Relaxed structures: Zr2WTiTe8

Biaxial strain was applied to Zr2WTiTe8 in the (100) plane. Positive strain is tensile. Indices refer to the conventional cell of the ordered crystal (C2/m). The atoms and the rest of the lattice relaxed, so that the only stress is the imposed one.

Zr2WTiTe8 (C2/m), relaxed in r2SCAN+rVV10 (VASP):
{"group": "C2/m", "cell": {"a": 13.511, "b": 7.638, "c": 6.592, "beta": 90.23}, "sites": [["Te", "4i", 0.1327, 0.5, 0.6769], ["Te", "4i", 0.1351, 0, 0.679], ["Te", "8j", 0.1288, 0.2483, 0.1556], ["Ti", "2b", 0, 0.5, 0], ["W", "2a", 0, 0, 0], ["Zr", "4h", 0, 0.2449, 0.5]]}

Zr2WTiTe8 (C2/m), relaxed in rev-vdW-DF2 (VASP):
{"group": "C2/m", "cell": {"a": 13.293, "b": 7.572, "c": 6.533, "beta": 90.29}, "sites": [["Te", "4i", 0.1364, 0.5, 0.6766], ["Te", "4i", 0.1396, 0, 0.6787], ["Te", "8j", 0.1328, 0.2492, 0.1565], ["Ti", "2b", 0, 0.5, 0], ["W", "2a", 0, 0, 0], ["Zr", "4h", 0, 0.244, 0.5]]}

Zr2WTiTe8 (C2/m), -1.5% biaxial strain in the (100) plane, relaxed in r2SCAN+rVV10 (VASP):
{"group": "C2/m", "cell": {"a": 13.663, "b": 7.522, "c": 6.493, "beta": 90.26}, "sites": [["Te", "4i", 0.1331, 0.5, 0.6767], ["Te", "4i", 0.1356, 0, 0.6784], ["Te", "8j", 0.1291, 0.2489, 0.1561], ["Ti", "2b", 0, 0.5, 0], ["W", "2a", 0, 0, 0], ["Zr", "4h", 0, 0.2446, 0.5]]}

Zr2WTiTe8 (C2/m), -1.5% biaxial strain in the (100) plane, relaxed in rev-vdW-DF2 (VASP):
{"group": "C2/m", "cell": {"a": 13.464, "b": 7.459, "c": 6.435, "beta": 90.3}, "sites": [["Te", "4i", 0.1367, 0.5, 0.6764], ["Te", "4i", 0.1399, 0, 0.678], ["Te", "8j", 0.1329, 0.2497, 0.1569], ["Ti", "2b", 0, 0.5, 0], ["W", "2a", 0, 0, 0], ["Zr", "4h", 0, 0.2437, 0.5]]}

Zr2WTiTe8 (C2/m), -3% biaxial strain in the (100) plane, relaxed in r2SCAN+rVV10 (VASP):
{"group": "C2/m", "cell": {"a": 13.831, "b": 7.408, "c": 6.395, "beta": 90.29}, "sites": [["Te", "4i", 0.1334, 0.5, 0.6766], ["Te", "4i", 0.136, 0, 0.6778], ["Te", "8j", 0.1293, 0.2495, 0.1566], ["Ti", "2b", 0, 0.5, 0], ["W", "2a", 0, 0, 0], ["Zr", "4h", 0, 0.2441, 0.5]]}

Zr2WTiTe8 (C2/m), -3% biaxial strain in the (100) plane, relaxed in rev-vdW-DF2 (VASP):
{"group": "C2/m", "cell": {"a": 13.67, "b": 7.345, "c": 6.337, "beta": 90.29}, "sites": [["Te", "4i", 0.1367, 0.5, 0.6763], ["Te", "4i", 0.1401, 0, 0.6773], ["Te", "8j", 0.1328, 0.25, 0.1573], ["Ti", "2b", 0, 0.5, 0], ["W", "2a", 0, 0, 0], ["Zr", "4h", 0, 0.2433, 0.5]]}

Zr2WTiTe8 (C2/m), -4.5% biaxial strain in the (100) plane, relaxed in r2SCAN+rVV10 (VASP):
{"group": "C2/m", "cell": {"a": 14.032, "b": 7.293, "c": 6.296, "beta": 90.3}, "sites": [["Te", "4i", 0.1334, 0.5, 0.6766], ["Te", "4i", 0.1365, 0, 0.6775], ["Te", "8j", 0.1293, 0.2498, 0.157], ["Ti", "2b", 0, 0.5, 0], ["W", "2a", 0, 0, 0], ["Zr", "4h", 0, 0.2431, 0.5]]}

Zr2WTiTe8 (C2/m), -4.5% biaxial strain in the (100) plane, relaxed in rev-vdW-DF2 (VASP):
{"group": "C2/m", "cell": {"a": 13.903, "b": 7.231, "c": 6.239, "beta": 90.29}, "sites": [["Te", "4i", 0.1365, 0.5, 0.6765], ["Te", "4i", 0.1402, 0, 0.677], ["Te", "8j", 0.1326, 0.2502, 0.1577], ["Ti", "2b", 0, 0.5, 0], ["W", "2a", 0, 0, 0], ["Zr", "4h", 0, 0.2424, 0.5]]}

Zr2WTiTe8 (C2/m), -4.5% biaxial strain in the (100) plane, other dimensions held, relaxed in r2SCAN+rVV10 (VASP):
{"group": "C2/m", "cell": {"a": 13.505, "b": 7.293, "c": 6.296, "beta": 90.2}, "sites": [["Te", "4i", 0.1375, 0.5, 0.676], ["Te", "4i", 0.1406, 0, 0.6768], ["Te", "8j", 0.1333, 0.2501, 0.1567], ["Ti", "2b", 0, 0.5, 0], ["W", "2a", 0, 0, 0], ["Zr", "4h", 0, 0.2435, 0.5]]}

Zr2WTiTe8 (C2/m), -4.5% biaxial strain in the (100) plane, other dimensions held, relaxed in rev-vdW-DF2 (VASP):
{"group": "C2/m", "cell": {"a": 13.293, "b": 7.231, "c": 6.239, "beta": 90.28}, "sites": [["Te", "4i", 0.1412, 0.5, 0.6763], ["Te", "4i", 0.1448, 0, 0.6764], ["Te", "8j", 0.1371, 0.2506, 0.1578], ["Ti", "2b", 0, 0.5, 0], ["W", "2a", 0, 0, 0], ["Zr", "4h", 0, 0.243, 0.5]]}
